Relaxed structures: Hf2ZrSiO8

In Hf2ZrSiO8 at 1.5 GPa, every Zr atom was replaced by V, Nb or Ta. Each began in the structure of Hf2ZrSiO8, and the atoms and the lattice relaxed at 1.5 GPa within its symmetry.

Hf2ZrSiO8 (P-4m2), at 1.5 GPa, relaxed in PBE (GPAW):
{"group": "P-4m2", "cell": {"a": 3.494, "c": 10.627}, "sites": [["Hf", "2e", 0, 0, 0.2465], ["O", "2g", 0, 0.5, 0.0755], ["O", "2g", 0, 0.5, 0.3421], ["O", "2g", 0, 0.5, 0.5961], ["O", "2g", 0, 0.5, 0.8466], ["Si", "1b", 0.5, 0.5, 0], ["Zr", "1c", 0.5, 0.5, 0.5]]}

Hf2VSiO8 (P-4m2), at 1.5 GPa, spin-polarized, relaxed in PBE (GPAW) (doubtful):
{"group": "P-4m2", "cell": {"a": 3.42, "c": 10.623}, "sites": [["Hf", "2e", 0, 0, 0.2517], ["O", "2g", 0, 0.5, 0.0733], ["O", "2g", 0, 0.5, 0.3478], ["O", "2g", 0, 0.5, 0.5829], ["O", "2g", 0, 0.5, 0.8429], ["Si", "1b", 0.5, 0.5, 0], ["V", "1c", 0.5, 0.5, 0.5]]}

Hf2NbSiO8 (P-4m2), at 1.5 GPa, relaxed in PBE (GPAW):
{"group": "P-4m2", "cell": {"a": 3.497, "c": 10.505}, "sites": [["Hf", "2e", 0, 0, 0.2445], ["Nb", "1c", 0.5, 0.5, 0.5], ["O", "2g", 0, 0.5, 0.0776], ["O", "2g", 0, 0.5, 0.3465], ["O", "2g", 0, 0.5, 0.5887], ["O", "2g", 0, 0.5, 0.8444], ["Si", "1b", 0.5, 0.5, 0]]}

Hf2TaSiO8 (P-4m2), at 1.5 GPa, relaxed in PBE (GPAW):
{"group": "P-4m2", "cell": {"a": 3.514, "c": 10.461}, "sites": [["Hf", "2e", 0, 0, 0.2419], ["O", "2g", 0, 0.5, 0.0799], ["O", "2g", 0, 0.5, 0.3484], ["O", "2g", 0, 0.5, 0.5888], ["O", "2g", 0, 0.5, 0.8447], ["Si", "1b", 0.5, 0.5, 0], ["Ta", "1c", 0.5, 0.5, 0.5]]}
